Computed properties of PdSbI (Pca21)

The starting structure is that of PdSe2 (Pbca), with Se replaced by equal parts of Sb and I in one ordered arrangement.

We optimised the atoms and lattice with plane-wave PBE+D3(BJ) in VASP, keeping the symmetry.

Computing times, on virtual CPUs of a shared server
Method | k-points | One run
PBE+D3(BJ) (VASP) | 5×5×5 | 4.1 min on 1 CPU
r2SCAN+rVV10 (VASP) | 5×5×5 | 4.2 min on 4 CPUs
One run is the wall time to compute the 12-atom cell from scratch, at fixed geometry with those k-points, plus any analysis of its bands, orbitals and charges, which differs between methods.

The density of states is a broadened average over interpolated bands, and can be 20% or more from the value at the Fermi level itself. The formation energy's elemental references include the I2 molecule.

The crystal is orthorhombic (Pca21). Its primitive cell in POSCAR format:
PdSbI
1.0
-6.6393 0 0
0 -6.8377 0
0 0 6.6435
Pd Sb I
4 4 4
Direct
0.5106 0.7675 0.4915
0.4894 0.2325 0.9915
0.0106 0.2325 0.4915
0.9894 0.7675 0.9915
0.8622 0.8983 0.6352
0.1378 0.1017 0.1352
0.6378 0.8983 0.1352
0.3622 0.1017 0.6352
0.6237 0.3772 0.3734
0.3763 0.6228 0.8734
0.8763 0.3772 0.8734
0.1237 0.6228 0.3734

Formation energy (eV/atom): PBE+D3(BJ) gives −0.335
Volume per atom (Å³): PBE+D3(BJ) gives 25.13
Density of states within 0.4 eV of E_F (states/eV per atom): PBE+D3(BJ) gives 0.52

It has no band gap in PBE+D3(BJ), and the states at the Fermi level are mainly Pd d and Sb p. Local-orbital rev-vdW-DF2 in the program CP2K disagrees on the volume per atom, giving 27.03 Å³.